Relaxed structures: MgY2HfO6

One point defect at a time was put into MgY2HfO6: Y vacancy (site 2 of 2); Y-on-Hf antisite; Hf interstitial. The perfect cell has 40 atoms. Its lattice was held, and the atoms relaxed.

A neutral Y vacancy (site 2 of 2) in MgY2HfO6 (R3), 40-atom cell, spin-polarized, relaxed in r2SCAN:
{"group": "R3", "cell": {"a": 11.091, "c": 14.298}, "sites": [["Hf", "3a", 0, 0, 0.7811], ["Hf", "9b", 0.1648, 0.825, 0.1123], ["Mg", "3a", 0, 0, 0.2936], ["Mg", "9b", 0.1662, 0.8286, 0.6184], ["O", "9b", 0.0299, 0.355, 0.7177], ["O", "9b", 0.0321, 0.8548, 0.7167], ["O", "9b", 0.0342, 0.6755, 0.2114], ["O", "9b", 0.0361, 0.1875, 0.2143], ["O", "9b", 0.123, 0.446, 0.2163], ["O", "9b", 0.1478, 0.6767, 0.7177], ["O", "9b", 0.1522, 0.0169, 0.882], ["O", "9b", 0.172, 0.1413, 0.3646], ["Y", "3a", 0, 0, 0.0009], ["Y", "9b", 0.0005, 0.5016, 0.0037], ["Y", "9b", 0.1666, 0.335, 0.8383]]}

A neutral Y vacancy (site 2 of 2) in MgY2HfO6 (R3), 40-atom cell, spin-polarized, relaxed in PBEsol:
{"group": "R3", "cell": {"a": 11.055, "c": 14.254}, "sites": [["Hf", "3a", 0, 0, 0.7829], ["Hf", "9b", 0.1668, 0.8247, 0.1128], ["Mg", "3a", 0, 0, 0.292], ["Mg", "9b", 0.1679, 0.831, 0.6177], ["O", "9b", 0.0291, 0.3537, 0.7183], ["O", "9b", 0.0319, 0.8541, 0.7181], ["O", "9b", 0.034, 0.6751, 0.2115], ["O", "9b", 0.0362, 0.1818, 0.212], ["O", "9b", 0.1205, 0.4403, 0.2166], ["O", "9b", 0.1481, 0.6772, 0.7186], ["O", "9b", 0.1502, 0.0138, 0.8836], ["O", "9b", 0.1727, 0.1425, 0.3627], ["Y", "3a", 0, 0, 0.0034], ["Y", "9b", 0.1658, 0.831, 0.3356], ["Y", "9b", 0.1675, 0.3367, 0.8383]]}

A neutral Y-on-Hf antisite in MgY2HfO6 (R3), 40-atom cell, spin-polarized, relaxed in r2SCAN:
{"group": "R3", "cell": {"a": 11.091, "c": 14.298}, "sites": [["Hf", "9b", 0.0003, 0.4993, 0.7822], ["Mg", "3a", 0, 0, 0.2795], ["Mg", "9b", 0.0019, 0.502, 0.2819], ["O", "9b", 0.0286, 0.3518, 0.7173], ["O", "9b", 0.0299, 0.8396, 0.7143], ["O", "9b", 0.0313, 0.179, 0.2135], ["O", "9b", 0.0321, 0.6804, 0.213], ["O", "9b", 0.1457, 0.6722, 0.7155], ["O", "9b", 0.1507, 0.4705, 0.2154], ["O", "9b", 0.1588, 0.1329, 0.3801], ["O", "9b", 0.159, 0.0168, 0.8858], ["Y", "3a", 0, 0, 0.4994], ["Y", "3a", 0, 0, 0.7769], ["Y", "3a", 0, 0, 0.9989], ["Y", "9b", 0.0041, 0.503, 0.0001], ["Y", "9b", 0.1658, 0.8315, 0.835]]}

A neutral Y-on-Hf antisite in MgY2HfO6 (R3), 40-atom cell, spin-polarized, relaxed in PBEsol:
{"group": "R3", "cell": {"a": 11.055, "c": 14.254}, "sites": [["Hf", "9b", 0.0005, 0.4997, 0.782], ["Mg", "3a", 0, 0, 0.2793], ["Mg", "9b", 0.0012, 0.5016, 0.2815], ["O", "9b", 0.0281, 0.3513, 0.7174], ["O", "9b", 0.0298, 0.839, 0.7145], ["O", "9b", 0.0309, 0.1798, 0.2139], ["O", "9b", 0.0316, 0.6812, 0.2134], ["O", "9b", 0.1468, 0.6732, 0.7159], ["O", "9b", 0.1517, 0.4707, 0.2156], ["O", "9b", 0.1575, 0.0155, 0.8855], ["O", "9b", 0.1582, 0.1335, 0.3806], ["Y", "3a", 0, 0, 0.499], ["Y", "3a", 0, 0, 0.7763], ["Y", "3a", 0, 0, 0.9979], ["Y", "9b", 0.004, 0.5028, 0.9999], ["Y", "9b", 0.1659, 0.8321, 0.8347]]}

A neutral Hf interstitial in MgY2HfO6 (R3), 40-atom cell, relaxed in r2SCAN:
41
Lattice="5.5454 -3.2017 4.7661 5.5454 3.2017 -4.7661 0 6.4033 4.7661" pbc="T T T"
Y 2.823 1.607 -2.291
Y 8.308 1.572 -1.956
O 3.891 3.549 -1.961
O 6.07 1.447 -1.645
O 6.717 4.714 -1.624
Mg 5.522 3.23 -0.745
Y 5.442 0.022 0.049
Y 8.466 4.579 0.078
Y 5.469 9.488 0.17
O 2.132 0.174 0.648
O 7.566 -0.255 0.732
O 4.475 1.992 0.683
O 10.246 2.011 0.707
O 7.024 3.022 0.657
O 4.621 4.798 0.841
O 4.235 7.738 0.764
O 1.843 3.339 0.888
O 7.655 6.207 1.153
Hf 8.307 1.545 1.282
Hf 5.666 6.499 1.609
Hf 2.755 1.692 1.714
Mg 2.859 4.863 2.062
Y 5.581 3.204 2.408
Y 11.017 3.244 2.416
O 8.832 3.236 2.784
O 6.651 1.314 2.856
O 3.795 0.384 3.024
O 6.261 -1.752 3.143
O 1.119 5.066 3.105
O 3.404 3.222 3.234
O 6.38 5.05 3.222
O 3.792 6.143 3.233
O 9.624 6.116 3.19
Mg 5.588 -0.023 3.982
Mg 8.268 4.819 4.04
Y 8.318 1.659 4.222
Hf 2.515 4.67 4.694
O 5.021 1.582 5.462
O 7.46 3.203 5.641
O 4.391 4.658 5.709
Hf 5.572 3.241 6.525

A neutral Hf interstitial in MgY2HfO6 (R3), 40-atom cell, relaxed in PBEsol:
41
Lattice="5.5273 -3.1912 4.7512 5.5273 3.1912 -4.7512 0 6.3824 4.7512" pbc="T T T"
Y 2.82 1.609 -2.306
Y 8.283 1.58 -1.984
O 3.872 3.536 -1.958
O 6.056 1.44 -1.669
O 6.701 4.722 -1.595
Mg 5.505 3.222 -0.752
Y 5.421 0.022 0.029
Y 8.438 4.576 0.081
Y 5.452 9.454 0.154
O 7.002 3.012 0.648
O 7.542 -0.238 0.708
O 2.108 0.099 0.736
O 4.456 1.972 0.678
O 10.225 1.987 0.718
O 4.598 4.767 0.842
O 4.228 7.716 0.755
O 1.831 3.331 0.889
O 7.654 6.195 1.2
Hf 8.289 1.548 1.288
Hf 5.65 6.454 1.584
Hf 2.735 1.676 1.714
Mg 2.848 4.852 2.044
Y 5.557 3.175 2.389
Y 10.986 3.248 2.427
O 6.635 1.307 2.839
O 8.803 3.223 2.76
O 3.787 0.39 3.033
O 6.264 -1.757 3.149
O 1.111 5.075 3.09
O 3.399 3.205 3.23
O 6.331 5.021 3.203
O 3.755 6.133 3.242
O 9.59 6.124 3.186
Mg 5.578 -0.028 3.986
Mg 8.232 4.808 4.009
Y 8.288 1.654 4.203
Hf 2.515 4.635 4.653
O 5.003 1.576 5.456
O 7.44 3.205 5.603
O 4.365 4.665 5.706
Hf 5.557 3.241 6.497
